Magnetic moments of YVB3C (Pbam)

The starting structure is that of HoOsB4 (Pbam), with Os replaced by V, Ho replaced by Y, and the B on one of its sites replaced by C.

VASP relaxed the atoms and the lattice in PBE, with PBE PAW potentials (B, C, V_pv, Y_sv), a 520 eV cutoff, Gaussian smearing of 0.1 eV and 5×3×8 k-points along the computed cell's own vectors. The spins are collinear and spin–orbit coupling is left out, so no moment has an orbital part. An atom's moment is the part within a sphere round it, so the atoms' moments needn't add up to the cell's. In a test, a search of spin orders like the one below ended with antiparallel spins for three in four known antiferromagnets, and with parallel ones for seven in eight ferromagnets.

Computing times, on virtual CPUs of a shared server
Method | k-points | Work | Runs | Total CPU time
PBE (VASP) | 5×3×8 | 1 cell of 24 atoms, relaxed | 7 | 3.5 h
A total includes any relaxation, mostly from another method's geometry, and further runs for band edges, spin states, other properties or references, whose cells and meshes can differ.

The PBE formation energy is against the pure elements, each relaxed by the same method, and has no fitted corrections. In a test on known compounds, such values lay typically 0.05 eV per atom from measured enthalpies, and over 0.18 in one case of ten. It doesn't show whether the crystal is stable against other compounds.

The crystal is orthorhombic (Pbam). Its 24-atom cell in fractional coordinates:
a, b, c = 5.83, 11.061, 3.588 Å; α, β, γ = 90°, 90°, 90°
B 0.7805 0.1885 0.5
B 0.2195 0.8115 0.5
B 0.2805 0.3115 0.5
B 0.7195 0.6885 0.5
B 0.8622 0.0322 0.5
B 0.1378 0.9678 0.5
B 0.3622 0.4678 0.5
B 0.6378 0.5322 0.5
B 0.8892 0.4496 0.5
B 0.1108 0.5504 0.5
B 0.3892 0.0504 0.5
B 0.6108 0.9496 0.5
C 0.9735 0.3075 0.5
C 0.0265 0.6925 0.5
C 0.4735 0.1925 0.5
C 0.5265 0.8075 0.5
V 0.623 0.0846 0
V 0.377 0.9154 0
V 0.123 0.4154 0
V 0.877 0.5846 0
Y 0.6188 0.3509 0
Y 0.3812 0.6491 0
Y 0.1188 0.1491 0
Y 0.8812 0.8509 0

Spin moments in μB, in the same order of atoms:
PBE: −0.01 0.01 0.01 −0.01 −0.01 0.01 0.01 −0.01 0.00 0.00 0.00 0.00 0.01 −0.01 −0.01 0.01 0.42 −0.42 −0.42 0.42 0.00 0.00 0.00 0.00

Net spin moment of the 24-atom cell: PBE gives 0.00 μB
Formation energy: PBE gives −0.560 eV/atom
Volume: PBE gives 9.64 Å³ per atom

In PBE the state given has antiparallel spins that cancel, and no gap or one of under 0.1 eV. Its spins started with sizes of 2.5 μB on V. The crystal was first relaxed from a start with parallel spins, and two other patterns of signs were then tried at that geometry. The lower lay 3 meV per atom of V below the first state, so it was relaxed in its turn and is the one given. The first had no atom with a moment of 0.1 μB or more, with a net moment of 0.00 μB for this cell. So small a difference leaves the true order open. The relaxation kept the symmetry of the atoms and their starting spins. Any distortions of under 0.02 Å were then averaged out.